Relaxed structures: Ga3Al5P8

In Ga3Al5P8, one P atom in 16 (next to 2 Al and 2 Ga) was replaced by O, Si or S. All runs used one cell of 32 atoms, in which the atoms and the lattice relaxed.

Ga3Al5P8 (P3m1), relaxed in PBEsol (VASP):
{"group": "P3m1", "cell": {"a": 7.705, "c": 6.332}, "sites": [["Al", "1a", 0, 0, 0.4997], ["Al", "1c", "2/3", "1/3", 0.0005], ["Al", "3d", 0.1668, 0.3336, 0.0002], ["Ga", "3d", 0, 0.5, 0.4991], ["P", "1a", 0, 0, 0.1251], ["P", "1c", "2/3", "1/3", 0.625], ["P", "3d", 0, 0.5, 0.1256], ["P", "3d", 0.167, 0.334, 0.625]]}

O substituting for P (next to 2 Al and 2 Ga) in Ga3Al5P8 (P3m1), 1 in 16, spin-polarized, relaxed in PBEsol (VASP):
32
Lattice="7.6737 -0.012 0.0449 -3.8472 6.6635 0 0.0738 0.0426 12.5327" pbc="T T T"
Al 1.809 1.045 0.322
O 1.625 0.938 2.109
P -0.01 4.437 2.344
P 5.821 1.125 2.38
P 3.885 4.479 2.38
Al 0.245 0.141 2.939
Ga 5.757 3.324 3.208
Ga 1.939 3.432 3.155
Ga 0.094 6.626 3.155
P 0.106 0.061 5.347
P 3.899 0.029 5.497
P -1.868 3.364 5.511
P 1.975 3.362 5.497
Al 1.974 1.139 6.279
Al 5.848 1.112 6.274
Al 0.056 4.475 6.295
Al 3.887 4.509 6.274
P 1.97 1.138 8.637
P 5.801 1.118 8.655
P 0.065 4.48 8.673
P 3.869 4.465 8.655
Ga 5.798 3.348 9.426
Ga 3.866 0.04 9.485
Ga 1.968 3.328 9.485
Al 3.878 6.682 9.471
P 5.805 3.352 11.777
P 3.875 6.679 11.829
P 3.811 0.066 11.863
P 1.963 3.268 11.863
Al 0.059 4.476 12.511
Al 5.787 1.135 12.557
Al 3.876 4.444 12.557

Si substituting for P (next to 2 Al and 2 Ga) in Ga3Al5P8 (P3m1), 1 in 16, spin-polarized, relaxed in PBEsol (VASP):
32
Lattice="7.6961 -0.006 0.0015 -3.8533 6.674 0 0.0025 0.0015 12.7601" pbc="T T T"
Al 0.005 4.452 0
Si 1.93 1.115 2.336
P 5.764 1.105 2.388
P 3.839 4.44 2.388
P 0.013 4.457 2.394
Ga -1.921 3.34 3.187
Ga 1.917 3.328 3.245
Ga -0.012 6.67 3.245
Al 3.811 6.649 3.255
P -1.924 3.338 5.559
P 1.923 3.352 5.602
P 0.011 6.664 5.602
P 3.834 6.663 5.617
Al 1.933 1.116 6.386
Al 5.771 1.123 6.401
Al -0.011 4.443 6.397
Al 3.858 4.437 6.401
P 1.935 1.117 8.768
P 5.773 1.127 8.771
P -0.009 4.444 8.769
P 3.863 4.436 8.771
Ga -1.922 3.34 9.606
Ga 1.926 3.348 9.563
Ga 0.009 6.668 9.563
Al 3.84 6.667 9.557
P 1.921 3.347 11.921
P 0.006 6.664 11.921
P 3.827 6.659 11.922
P -1.924 3.338 11.977
Al 1.923 1.11 12.686
Al 5.77 1.1 12.758
Al 3.838 4.447 12.758

S substituting for P (next to 2 Al and 2 Ga) in Ga3Al5P8 (P3m1), 1 in 16, relaxed in PBEsol (VASP):
32
Lattice="7.721 -0.0058 0.0078 -3.8655 6.6953 0 0.0128 0.0074 12.6077" pbc="T T T"
P -0.038 4.441 2.342
S 1.921 1.109 2.357
P 5.806 1.133 2.359
P 3.884 4.461 2.359
Al 3.836 6.678 3.144
Ga 5.785 3.34 3.198
Ga 1.916 3.457 3.17
Ga 0.086 6.626 3.17
P 0.018 0.01 5.493
P 1.932 3.349 5.52
P -1.926 3.352 5.541
P 0.001 6.694 5.52
Al 1.94 1.12 6.304
Al 5.801 1.109 6.306
Al 0.007 4.468 6.315
Al 3.861 4.469 6.306
P 1.945 1.123 8.674
P 5.797 1.114 8.677
P 0.013 4.471 8.686
P 3.863 4.464 8.677
Ga 5.797 3.347 9.45
Al 0.01 0.006 9.451
Ga 3.869 0.005 9.471
Ga 1.939 3.348 9.471
P 3.862 0.006 11.849
P 1.937 3.342 11.849
P 5.793 3.345 11.817
P 3.855 6.689 11.837
Al 1.92 1.109 12.591
Al 5.799 1.127 12.6
Al -0.006 4.46 12.587
Al 3.875 4.459 12.6
